Relaxed structures: Ga4TeSe3

The Se and Te atoms of Ga4TeSe3 were arranged in different patterns on the sites that they share. All patterns used one cell of 16 atoms with 8 of these sites, and the atoms and the lattice relaxed.

Ga4TeSe3 (Pm), relaxed in HSE06+D3 (VASP):
{"group": "Pm", "cell": {"a": 6.65, "b": 3.846, "c": 8.607, "beta": 104.96}, "sites": [["Ga", "1a", 0.0544, 0, 0.1423], ["Ga", "1a", 0.9498, 0, 0.8481], ["Ga", "1b", 0.4482, 0.5, 0.8494], ["Ga", "1b", 0.5419, 0.5, 0.144], ["Se", "1a", 0.2386, 0, 0.7136], ["Se", "1a", 0.4259, 0, 0.2783], ["Se", "1b", 0.7368, 0.5, 0.7151], ["Te", "1b", 0.9363, 0.5, 0.3052]]}

Ga4TeSe3 (Pm), relaxed in rev-vdW-DF2 (VASP):
{"group": "Pm", "cell": {"a": 6.7, "b": 3.877, "c": 8.428, "beta": 105.32}, "sites": [["Ga", "1a", 0.0552, 0, 0.1449], ["Ga", "1a", 0.9488, 0, 0.8436], ["Ga", "1b", 0.4473, 0.5, 0.8469], ["Ga", "1b", 0.543, 0.5, 0.1485], ["Se", "1a", 0.2367, 0, 0.7037], ["Se", "1a", 0.4285, 0, 0.2893], ["Se", "1b", 0.7328, 0.5, 0.7046], ["Te", "1b", 0.9397, 0.5, 0.3146]]}

Ga4TeSe3 (Pm), relaxed in r2SCAN+D3(BJ) (VASP):
{"group": "Pm", "cell": {"a": 6.633, "b": 3.84, "c": 8.463, "beta": 105.16}, "sites": [["Ga", "1a", 0.0548, 0, 0.1433], ["Ga", "1a", 0.9491, 0, 0.8462], ["Ga", "1b", 0.4477, 0.5, 0.8485], ["Ga", "1b", 0.5424, 0.5, 0.1457], ["Se", "1a", 0.2377, 0, 0.7094], ["Se", "1a", 0.4274, 0, 0.2831], ["Se", "1b", 0.7347, 0.5, 0.7104], ["Te", "1b", 0.9381, 0.5, 0.3094]]}

Ga4TeSe3 (R3m), relaxed in rev-vdW-DF2 (VASP):
{"group": "R3m", "cell": {"a": 7.741, "c": 24.445}, "sites": [["Ga", "3a", 0, 0, 0.4505], ["Ga", "3a", 0, 0, 0.551], ["Ga", "9b", 0.1704, 0.3409, 0.8834], ["Ga", "9b", 0.1705, 0.341, 0.7832], ["Se", "9b", 0.0014, 0.5007, 0.931], ["Se", "9b", 0.1673, 0.3346, 0.0695], ["Te", "3a", 0, 0, 0.7278], ["Te", "3a", 0, 0, 0.939]]}

Ga4TeSe3 (R3m), relaxed in r2SCAN+D3(BJ) (VASP):
{"group": "R3m", "cell": {"a": 7.667, "c": 24.543}, "sites": [["Ga", "3a", 0, 0, 0.4512], ["Ga", "3a", 0, 0, 0.5504], ["Ga", "9b", 0.1704, 0.3408, 0.8827], ["Ga", "9b", 0.1704, 0.3409, 0.7839], ["Se", "9b", 0.0013, 0.5006, 0.9291], ["Se", "9b", 0.1673, 0.3346, 0.0714], ["Te", "3a", 0, 0, 0.7294], ["Te", "3a", 0, 0, 0.9373]]}

Ga4TeSe3 (Cm), relaxed in HSE06+D3 (VASP):
{"group": "Cm", "cell": {"a": 13.305, "b": 7.683, "c": 9.419, "beta": 116.78}, "sites": [["Ga", "2a", 0.0458, 0.5, 0.1441], ["Ga", "2a", 0.0485, 0, 0.1441], ["Ga", "2a", 0.4529, 0.5, 0.8526], ["Ga", "2a", 0.4556, 0, 0.8529], ["Ga", "4b", 0.2006, 0.2535, 0.8518], ["Ga", "4b", 0.2935, 0.2457, 0.143], ["Se", "2a", 0.2435, 0.5, 0.7204], ["Se", "2a", 0.4207, 0, 0.276], ["Se", "4b", 0.1715, 0.2497, 0.2772], ["Se", "4b", 0.493, 0.2492, 0.719], ["Te", "2a", 0.2348, 0, 0.6906], ["Te", "2a", 0.4297, 0.5, 0.3046]]}

Ga4TeSe3 (Cm), relaxed in rev-vdW-DF2 (VASP):
{"group": "Cm", "cell": {"a": 13.397, "b": 7.742, "c": 9.263, "beta": 117.79}, "sites": [["Ga", "2a", 0.0484, 0.5, 0.1497], ["Ga", "2a", 0.05, 0, 0.1474], ["Ga", "2a", 0.4509, 0.5, 0.8477], ["Ga", "2a", 0.4549, 0, 0.8509], ["Ga", "4b", 0.1986, 0.2533, 0.8474], ["Ga", "4b", 0.2949, 0.2454, 0.1462], ["Se", "2a", 0.2385, 0.5, 0.7088], ["Se", "2a", 0.425, 0, 0.2874], ["Se", "4b", 0.1764, 0.2491, 0.2887], ["Se", "4b", 0.4883, 0.2483, 0.7078], ["Te", "2a", 0.2316, 0, 0.681], ["Te", "2a", 0.4333, 0.5, 0.314]]}
